Relaxed structures: Cd2Hg2ZnTe5

In Cd2Hg2ZnTe5, every Te atom was replaced by S or Se. Each began in the structure of Cd2Hg2ZnTe5, and the atoms and the lattice relaxed within its symmetry.

Cd2Hg2ZnTe5 (R3m), relaxed in r2SCAN (our DFT code):
{"group": "R3m", "cell": {"a": 4.579, "c": 56.164}, "sites": [["Cd", "3a", 0, 0, 0.3991], ["Cd", "3a", 0, 0, 0.9975], ["Hg", "3a", 0, 0, 0.2021], ["Hg", "3a", 0, 0, 0.8005], ["Te", "3a", 0, 0, 0.1517], ["Te", "3a", 0, 0, 0.3486], ["Te", "3a", 0, 0, 0.5532], ["Te", "3a", 0, 0, 0.75], ["Te", "3a", 0, 0, 0.947], ["Zn", "3a", 0, 0, 0.6003]]}

Cd2Hg2ZnTe5 (R3m), relaxed in PBEsol (our DFT code):
{"group": "R3m", "cell": {"a": 4.537, "c": 55.587}, "sites": [["Cd", "3a", 0, 0, 0.0024], ["Cd", "3a", 0, 0, 0.6009], ["Hg", "3a", 0, 0, 0.1995], ["Hg", "3a", 0, 0, 0.7979], ["Te", "3a", 0, 0, 0.053], ["Te", "3a", 0, 0, 0.2501], ["Te", "3a", 0, 0, 0.4469], ["Te", "3a", 0, 0, 0.6514], ["Te", "3a", 0, 0, 0.8483], ["Zn", "3a", 0, 0, 0.3995]]}

Cd2Hg2ZnTe5 (R3m), relaxed in r2SCAN+rVV10 (our DFT code):
{"group": "R3m", "cell": {"a": 4.548, "c": 55.824}, "sites": [["Cd", "3a", 0, 0, 0.3991], ["Cd", "3a", 0, 0, 0.9975], ["Hg", "3a", 0, 0, 0.202], ["Hg", "3a", 0, 0, 0.8005], ["Te", "3a", 0, 0, 0.1517], ["Te", "3a", 0, 0, 0.3486], ["Te", "3a", 0, 0, 0.5532], ["Te", "3a", 0, 0, 0.7501], ["Te", "3a", 0, 0, 0.9469], ["Zn", "3a", 0, 0, 0.6003]]}

Cd2Hg2ZnTe5 (R3m), relaxed in optB88-vdW (CP2K):
{"group": "R3m", "cell": {"a": 4.656, "c": 57.121}, "sites": [["Cd", "3a", 0, 0, 0.3988], ["Cd", "3a", 0, 0, 0.9976], ["Hg", "3a", 0, 0, 0.2022], ["Hg", "3a", 0, 0, 0.8002], ["Te", "3a", 0, 0, 0.1517], ["Te", "3a", 0, 0, 0.3485], ["Te", "3a", 0, 0, 0.5536], ["Te", "3a", 0, 0, 0.7496], ["Te", "3a", 0, 0, 0.9472], ["Zn", "3a", 0, 0, 0.6008]]}

Cd2Hg2ZnS5 (R3m), relaxed in PBEsol (our DFT code):
{"group": "R3m", "cell": {"a": 4.061, "c": 50.046}, "sites": [["Cd", "3a", 0, 0, 0.003], ["Cd", "3a", 0, 0, 0.6015], ["Hg", "3a", 0, 0, 0.1999], ["Hg", "3a", 0, 0, 0.7974], ["S", "3a", 0, 0, 0.0534], ["S", "3a", 0, 0, 0.2504], ["S", "3a", 0, 0, 0.4456], ["S", "3a", 0, 0, 0.6517], ["S", "3a", 0, 0, 0.8477], ["Zn", "3a", 0, 0, 0.3994]]}

Cd2Hg2ZnS5 (R3m), relaxed in r2SCAN+rVV10 (our DFT code):
{"group": "R3m", "cell": {"a": 4.069, "c": 50.338}, "sites": [["Cd", "3a", 0, 0, 0.3985], ["Cd", "3a", 0, 0, 0.9968], ["Hg", "3a", 0, 0, 0.2025], ["Hg", "3a", 0, 0, 0.8], ["S", "3a", 0, 0, 0.1524], ["S", "3a", 0, 0, 0.3484], ["S", "3a", 0, 0, 0.5546], ["S", "3a", 0, 0, 0.7497], ["S", "3a", 0, 0, 0.9465], ["Zn", "3a", 0, 0, 0.6006]]}

Cd2Hg2ZnSe5 (R3m), relaxed in PBEsol (our DFT code):
{"group": "R3m", "cell": {"a": 4.249, "c": 52.229}, "sites": [["Cd", "3a", 0, 0, 0.0028], ["Cd", "3a", 0, 0, 0.6014], ["Hg", "3a", 0, 0, 0.1998], ["Hg", "3a", 0, 0, 0.7975], ["Se", "3a", 0, 0, 0.0532], ["Se", "3a", 0, 0, 0.2504], ["Se", "3a", 0, 0, 0.446], ["Se", "3a", 0, 0, 0.6517], ["Se", "3a", 0, 0, 0.848], ["Zn", "3a", 0, 0, 0.3993]]}

Cd2Hg2ZnSe5 (R3m), relaxed in r2SCAN+rVV10 (our DFT code):
{"group": "R3m", "cell": {"a": 4.254, "c": 52.436}, "sites": [["Cd", "3a", 0, 0, 0.0029], ["Cd", "3a", 0, 0, 0.6014], ["Hg", "3a", 0, 0, 0.1999], ["Hg", "3a", 0, 0, 0.7976], ["Se", "3a", 0, 0, 0.0533], ["Se", "3a", 0, 0, 0.2503], ["Se", "3a", 0, 0, 0.4458], ["Se", "3a", 0, 0, 0.6516], ["Se", "3a", 0, 0, 0.8479], ["Zn", "3a", 0, 0, 0.3993]]}

Cd2Hg2ZnSe5 (R3m), relaxed in optB88-vdW (CP2K):
{"group": "R3m", "cell": {"a": 4.348, "c": 53.524}, "sites": [["Cd", "3a", 0, 0, 0.3983], ["Cd", "3a", 0, 0, 0.9972], ["Hg", "3a", 0, 0, 0.2026], ["Hg", "3a", 0, 0, 0.7998], ["Se", "3a", 0, 0, 0.152], ["Se", "3a", 0, 0, 0.3481], ["Se", "3a", 0, 0, 0.5546], ["Se", "3a", 0, 0, 0.7492], ["Se", "3a", 0, 0, 0.9469], ["Zn", "3a", 0, 0, 0.6013]]}
